Relaxed structures: Mo18B11P

A second P atom was put on B sites at different distances from the first, in P-doped Mo3B2. All runs used one cell of 30 atoms, in which the atoms and the lattice relaxed.

Mo18B11P (Amm2), relaxed in r2SCAN:
{"group": "Amm2", "cell": {"a": 9.495, "b": 8.519, "c": 8.584}, "sites": [["B", "2a", 0, 0, 0.3737], ["B", "4c", 0.3342, 0, 0.3871], ["B", "4c", 0.3356, 0, 0.6118], ["B", "4d", 0, 0.112, 0.001], ["B", "8f", 0.3361, 0.1136, 0.0018], ["Mo", "2b", 0.5, 0, 0.1743], ["Mo", "2b", 0.5, 0, 0.8271], ["Mo", "4c", 0.1689, 0, 0.1708], ["Mo", "4c", 0.1743, 0, 0.8367], ["Mo", "4d", 0, 0.2465, 0.2516], ["Mo", "4e", 0.5, 0.1726, 0.4989], ["Mo", "8f", 0.1724, 0.1763, 0.4957], ["Mo", "8f", 0.3348, 0.2495, 0.7497], ["P", "2a", 0, 0, 0.6197]]}

Mo18B11P (Amm2), relaxed in PBE:
{"group": "Amm2", "cell": {"a": 9.527, "b": 8.543, "c": 8.611}, "sites": [["B", "2a", 0, 0, 0.3728], ["B", "4c", 0.3342, 0, 0.3867], ["B", "4c", 0.3356, 0, 0.6122], ["B", "4d", 0, 0.1122, 0.001], ["B", "8f", 0.3362, 0.1141, 0.0019], ["Mo", "2b", 0.5, 0, 0.174], ["Mo", "2b", 0.5, 0, 0.8277], ["Mo", "4c", 0.169, 0, 0.1706], ["Mo", "4c", 0.1747, 0, 0.8372], ["Mo", "4d", 0, 0.2464, 0.2516], ["Mo", "4e", 0.5, 0.1721, 0.4989], ["Mo", "8f", 0.1726, 0.176, 0.4957], ["Mo", "8f", 0.3349, 0.2495, 0.7496], ["P", "2a", 0, 0, 0.6204]]}

Mo9B5P (Cmmm), close pair, relaxed in r2SCAN:
{"group": "Cmmm", "cell": {"a": 8.514, "b": 8.619, "c": 9.656}, "sites": [["B", "4g", 0.1105, 0, 0], ["B", "8n", 0, 0.3881, 0.3362], ["B", "8o", 0.1153, 0, 0.3404], ["Mo", "4e", 0.25, 0.25, 0], ["Mo", "4h", 0.1718, 0.5, 0.5], ["Mo", "4j", 0, 0.1741, 0.5], ["Mo", "8m", 0.25, 0.25, 0.3367], ["Mo", "8n", 0, 0.1631, 0.1822], ["Mo", "8o", 0.1782, 0.5, 0.179], ["P", "4i", 0, 0.3647, 0]]}

Mo9B5P (Cmmm), close pair, relaxed in PBE:
{"group": "Cmmm", "cell": {"a": 8.542, "b": 8.648, "c": 9.688}, "sites": [["B", "4g", 0.1105, 0.5, 0], ["B", "8n", 0, 0.1124, 0.3363], ["B", "8o", 0.1158, 0.5, 0.3406], ["Mo", "4e", 0.25, 0.25, 0], ["Mo", "4h", 0.1713, 0, 0.5], ["Mo", "4j", 0, 0.3264, 0.5], ["Mo", "8m", 0.25, 0.25, 0.3369], ["Mo", "8n", 0, 0.3374, 0.1822], ["Mo", "8o", 0.178, 0, 0.1793], ["P", "4i", 0, 0.1358, 0]]}

Mo9B5P (Amm2), middle pair, relaxed in r2SCAN:
{"group": "Amm2", "cell": {"a": 9.489, "b": 8.518, "c": 8.756}, "sites": [["B", "2b", 0.5, 0, 0.3843], ["B", "2b", 0.5, 0, 0.611], ["B", "4c", 0.1681, 0, 0.3715], ["B", "4e", 0.5, 0.1155, 0.0043], ["B", "8f", 0.1693, 0.114, 0.0045], ["Mo", "2a", 0, 0, 0.1717], ["Mo", "2a", 0, 0, 0.854], ["Mo", "4c", 0.3354, 0, 0.1733], ["Mo", "4c", 0.3389, 0, 0.842], ["Mo", "4d", 0, 0.1776, 0.4853], ["Mo", "4e", 0.5, 0.2476, 0.7487], ["Mo", "8f", 0.1677, 0.2496, 0.2496], ["Mo", "8f", 0.3374, 0.1743, 0.4929], ["P", "4c", 0.1655, 0, 0.6204]]}

Mo9B5P (Amm2), middle pair, relaxed in PBE:
{"group": "Amm2", "cell": {"a": 9.508, "b": 8.546, "c": 8.794}, "sites": [["B", "2b", 0.5, 0, 0.3836], ["B", "2b", 0.5, 0, 0.612], ["B", "4c", 0.1681, 0, 0.3704], ["B", "4e", 0.5, 0.1163, 0.0044], ["B", "8f", 0.1695, 0.1144, 0.0046], ["Mo", "2a", 0, 0, 0.1714], ["Mo", "2a", 0, 0, 0.8546], ["Mo", "4c", 0.3356, 0, 0.1728], ["Mo", "4c", 0.3391, 0, 0.8429], ["Mo", "4d", 0, 0.1776, 0.4854], ["Mo", "4e", 0.5, 0.2474, 0.7483], ["Mo", "8f", 0.1678, 0.2493, 0.2496], ["Mo", "8f", 0.3375, 0.1738, 0.4927], ["P", "4c", 0.1654, 0, 0.6213]]}

Mo9B5P (C2/m), far pair, relaxed in r2SCAN:
{"group": "C2/m", "cell": {"a": 8.692, "b": 8.542, "c": 9.515, "beta": 90.01}, "sites": [["B", "4h", 0, 0.1152, 0.5], ["B", "4i", 0.1128, 0.5, 0.4983], ["B", "4i", 0.1268, 0.5, 0.1697], ["B", "8j", 0.0003, 0.1135, 0.1694], ["Mo", "4f", 0.25, 0.25, 0.5], ["Mo", "4g", 0, 0.32, 0], ["Mo", "4i", 0.1617, 0, 0.9957], ["Mo", "4i", 0.1636, 0, 0.3392], ["Mo", "4i", 0.1701, 0, 0.6648], ["Mo", "8j", 0.0029, 0.3257, 0.3376], ["Mo", "8j", 0.2479, 0.2545, 0.1686], ["P", "4i", 0.1205, 0.5, 0.8335]]}

Mo9B5P (C2/m), far pair, relaxed in PBE:
{"group": "C2/m", "cell": {"a": 8.726, "b": 8.569, "c": 9.544, "beta": 90.01}, "sites": [["B", "4h", 0, 0.1159, 0.5], ["B", "4i", 0.1134, 0.5, 0.4985], ["B", "4i", 0.1279, 0.5, 0.1696], ["B", "8j", 0.0005, 0.1139, 0.1695], ["Mo", "4f", 0.25, 0.25, 0.5], ["Mo", "4g", 0, 0.32, 0], ["Mo", "4i", 0.1611, 0, 0.9953], ["Mo", "4i", 0.1629, 0, 0.3396], ["Mo", "4i", 0.1695, 0, 0.6646], ["Mo", "8j", 0.003, 0.3261, 0.3378], ["Mo", "8j", 0.2478, 0.2545, 0.1687], ["P", "4i", 0.1213, 0.5, 0.8335]]}
